Relaxed structures: GaAl2N3

Biaxial strain was applied to GaAl2N3 in the (10-10) plane. Positive strain is tensile. Indices refer to the conventional cell of the ordered crystal (P3m1). On the cubic axes of the simpler crystal in which Al and Ga aren't told apart, (10-10) is of the type {211}. The atoms and the rest of the lattice relaxed, so that the only stress is the imposed one.

GaAl2N3 (P3m1), -0.75% biaxial strain in the (10-10) plane, relaxed in PBEsol (VASP):
{"group": "Cm", "cell": {"a": 5.437, "b": 3.101, "c": 7.593, "beta": 90.35}, "sites": [["Al", "2a", 0.1663, 0.5, 0.6638], ["Al", "2a", 0.333, 0, 0.335], ["Ga", "2a", 0.4995, 0.5, 0.0001], ["N", "2a", 0.0005, 0, 0.2563], ["N", "2a", 0.167, 0.5, 0.9111], ["N", "2a", 0.3337, 0, 0.5838]]}

GaAl2N3 (P3m1), +0.75% biaxial strain in the (10-10) plane, relaxed in PBEsol (VASP):
{"group": "Cm", "cell": {"a": 5.386, "b": 3.147, "c": 7.708, "beta": 90.35}, "sites": [["Al", "2a", 0.167, 0.5, 0.3356], ["Al", "2a", 0.3336, 0, 0.6644], ["Ga", "2a", 0.0005, 0, 0.9993], ["N", "2a", 0.1664, 0.5, 0.0895], ["N", "2a", 0.333, 0, 0.4169], ["N", "2a", 0.4995, 0.5, 0.7443]]}

GaAl2N3 (P3m1), +1.5% biaxial strain in the (10-10) plane, relaxed in PBEsol (VASP):
{"group": "Cm", "cell": {"a": 5.361, "b": 3.171, "c": 7.765, "beta": 90.71}, "sites": [["Al", "2a", 0.1674, 0.5, 0.3354], ["Al", "2a", 0.3339, 0, 0.6642], ["Ga", "2a", 0.0009, 0, 0.999], ["N", "2a", 0.1661, 0.5, 0.0897], ["N", "2a", 0.3327, 0, 0.4171], ["N", "2a", 0.499, 0.5, 0.7445]]}

GaAl2N3 (P3m1), +1.5% biaxial strain in the (10-10) plane, other dimensions held, relaxed in PBEsol (VASP):
{"group": "Cm", "cell": {"a": 5.411, "b": 3.171, "c": 7.765, "beta": 90.0}, "sites": [["Al", "2a", 0.1674, 0.5, 0.3355], ["Al", "2a", 0.3337, 0, 0.6644], ["Ga", "2a", 0.0009, 0, 0.9993], ["N", "2a", 0.1661, 0.5, 0.0895], ["N", "2a", 0.3328, 0, 0.4169], ["N", "2a", 0.4991, 0.5, 0.7443]]}
